Relaxed structures: ScTaH2

One point defect at a time was put into ScTaH2: Ta-on-Sc antisite; Ta vacancy; C interstitial. The perfect cell has 32 atoms. Its lattice was held, and the atoms relaxed.

A neutral C interstitial in ScTaH2 (Pmmm), 32-atom cell, relaxed in PBEsol (GPAW):
{"group": "Fmmm", "cell": {"a": 9.764, "b": 12.083, "c": 12.095}, "sites": [["C", "4b", 0, 0, 0.5], ["H", "16o", 0.1295, 0.1373, 0.5], ["H", "16o", 0.1387, 0.1196, 0], ["H", "32p", 0.1317, 0.125, 0.2478], ["Sc", "16m", 0, 0.1221, 0.1232], ["Sc", "16m", 0, 0.1277, 0.3739], ["Ta", "8d", 0.25, 0, 0.25], ["Ta", "8e", 0.25, 0.25, 0], ["Ta", "8f", 0.25, 0.25, 0.25], ["Ta", "8g", 0.2299, 0, 0.5]]}
